Relaxed structures: Cd5STe4

A uniaxial stress strained Cd5STe4 along [11-20]. Positive strain is tensile. Indices refer to the conventional cell of the ordered crystal (R3m). On the cubic axes of the simpler crystal in which S and Te aren't told apart, [11-20] is of the type <110>. The atoms and the rest of the lattice relaxed, so that the only stress is the imposed one.

Cd5STe4 (R3m), -1.6% uniaxial strain along [11-20], relaxed in PBEsol (VASP):
{"group": "Cm", "cell": {"a": 7.849, "b": 4.427, "c": 18.655, "beta": 98.66}, "sites": [["Cd", "2a", 0.1043, 0.5, 0.8145], ["Cd", "2a", 0.2046, 0, 0.6067], ["Cd", "2a", 0.3012, 0.5, 0.3993], ["Cd", "2a", 0.3984, 0, 0.192], ["Cd", "2a", 0.4956, 0.5, 0.9847], ["S", "2a", 0.4477, 0.5, 0.8477], ["Te", "2a", 0.0541, 0.5, 0.662], ["Te", "2a", 0.1509, 0, 0.455], ["Te", "2a", 0.248, 0.5, 0.2477], ["Te", "2a", 0.3453, 0, 0.0404]]}

Cd5STe4 (R3m), -0.8% uniaxial strain along [11-20], relaxed in PBEsol (VASP):
{"group": "Cm", "cell": {"a": 7.821, "b": 4.463, "c": 18.607, "beta": 98.35}, "sites": [["Cd", "2a", 0.1046, 0.5, 0.8146], ["Cd", "2a", 0.2034, 0, 0.6068], ["Cd", "2a", 0.3005, 0.5, 0.3996], ["Cd", "2a", 0.3981, 0, 0.1922], ["Cd", "2a", 0.4953, 0.5, 0.9848], ["S", "2a", 0.4484, 0.5, 0.8475], ["Te", "2a", 0.0539, 0.5, 0.6618], ["Te", "2a", 0.1512, 0, 0.4548], ["Te", "2a", 0.2487, 0.5, 0.2475], ["Te", "2a", 0.346, 0, 0.0403]]}

Cd5STe4 (R3m), +0.8% uniaxial strain along [11-20], relaxed in PBEsol (VASP):
{"group": "Cm", "cell": {"a": 7.764, "b": 4.535, "c": 18.51, "beta": 97.72}, "sites": [["Cd", "2a", 0.0054, 0, 0.0149], ["Cd", "2a", 0.1028, 0.5, 0.8075], ["Cd", "2a", 0.2007, 0, 0.6001], ["Cd", "2a", 0.299, 0.5, 0.3928], ["Cd", "2a", 0.3946, 0, 0.1851], ["S", "2a", 0.0501, 0, 0.1527], ["Te", "2a", 0.1527, 0.5, 0.9601], ["Te", "2a", 0.2502, 0, 0.7528], ["Te", "2a", 0.3481, 0.5, 0.5455], ["Te", "2a", 0.4465, 0, 0.3385]]}

Cd5STe4 (R3m), +1.6% uniaxial strain along [11-20], relaxed in PBEsol (VASP):
{"group": "Cm", "cell": {"a": 7.736, "b": 4.571, "c": 18.461, "beta": 97.39}, "sites": [["Cd", "2a", 0.0057, 0, 0.0148], ["Cd", "2a", 0.1032, 0.5, 0.8073], ["Cd", "2a", 0.2013, 0, 0.5999], ["Cd", "2a", 0.3001, 0.5, 0.3926], ["Cd", "2a", 0.3943, 0, 0.185], ["S", "2a", 0.0495, 0, 0.1529], ["Te", "2a", 0.152, 0.5, 0.9603], ["Te", "2a", 0.2496, 0, 0.753], ["Te", "2a", 0.3477, 0.5, 0.5456], ["Te", "2a", 0.4465, 0, 0.3387]]}

Cd5STe4 (R3m), +1.6% uniaxial strain along [11-20], other dimensions held, relaxed in PBEsol (VASP):
{"group": "Cm", "cell": {"a": 7.793, "b": 4.571, "c": 18.559, "beta": 98.05}, "sites": [["Cd", "2a", 0.0056, 0, 0.0146], ["Cd", "2a", 0.1032, 0.5, 0.8073], ["Cd", "2a", 0.2013, 0, 0.5999], ["Cd", "2a", 0.2997, 0.5, 0.3927], ["Cd", "2a", 0.395, 0, 0.1852], ["S", "2a", 0.0501, 0, 0.1526], ["Te", "2a", 0.1519, 0.5, 0.9602], ["Te", "2a", 0.2496, 0, 0.753], ["Te", "2a", 0.3476, 0.5, 0.5457], ["Te", "2a", 0.4461, 0, 0.3389]]}
